Tetragonal Y2MnZn4Ga3 from first principles

Y2MnZn4Ga3 was modelled from Y2CuZn4Ga3 (P-4m2) by replacing Cu by Mn.

r2SCAN: meta-GGA DFT (our DFT code), gave the structure
HISS: hybrid DFT (our DFT code), relaxed for itself
PBEsol: plane-wave DFT (our DFT code), relaxed for itself
PBEsol+SOC: plane-wave DFT (VASP), at the r2SCAN geometry

Computing times, on virtual CPUs of a shared AMD EPYC server
Method | k-points | One run
r2SCAN (our DFT code) | 8×8×3 | 2.2 min on 1 CPU
PBEsol (our DFT code) | 8×8×3 | 80 s on 1 CPU
PBEsol+SOC (VASP) | 8×8×3 | not given
SCAN (GPAW) | 8×8×3 | not given
HISS (our DFT code) | 8×8×3 | 70 s on 12 CPUs
One run is the wall time to compute the 10-atom cell from scratch, at fixed geometry with those k-points, plus any analysis of its bands, orbitals and charges, which differs between methods.

r2SCAN tends to overstate a metal's moments. The formation energy's elemental references include antiferromagnetic fcc Mn. HISS tends to make a metal's bands too wide and its moments too large, so a GGA is often nearer to measurement. HISS is a doubly range-separated hybrid on PBE, with exact exchange only at middle range. The density of states is a broadened average over interpolated bands, and can be 20% or more from the value at the Fermi level itself. Bulk Y2MnZn4Ga3 was computed with parallel spins. At its relaxed geometry under PBEsol, the lower of two antiparallel starts ends within 15 meV per magnetic atom, so the true order is left open.

Property | r2SCAN | HISS | PBEsol | PBEsol+SOC
Formation energy (eV/atom) | −0.459 | n/a | −0.360 | n/a
Spin moment per atom (μB) | 0.40 | 0.43 | 0.36 | 0.37
Volume per atom (Å³) | 18.05 | 18.52 | 17.44 | n/a
Bulk modulus (GPa) | 86 | n/a | 87 | n/a
Density of states at E_F (states/eV per atom) | 0.34 | 0.28 | 0.48 | 0.46
Shear modulus (GPa) | 50 | n/a | 44 | n/a

It has no band gap in r2SCAN. It has none in HISS either. OFR2 in the program VASP has no result, as it failed a test of convergence.

At 0 K, PBEsol finds no imaginary vibration at the zone centre.

The crystal is tetragonal (P-4m2). Its primitive cell in fractional coordinates:
a, b, c = 4.087, 4.087, 10.805 Å; α, β, γ = 90°, 90°, 90°
Mn 0 0 0
Zn 0.5 0.5 0.5
Zn 0 0 0.5
Zn 0 0.5 0.8589
Zn 0.5 0 0.1411
Ga 0.5 0.5 0
Ga 0 0.5 0.6372
Ga 0.5 0 0.3628
Y 0 0.5 0.2562
Y 0.5 0 0.7438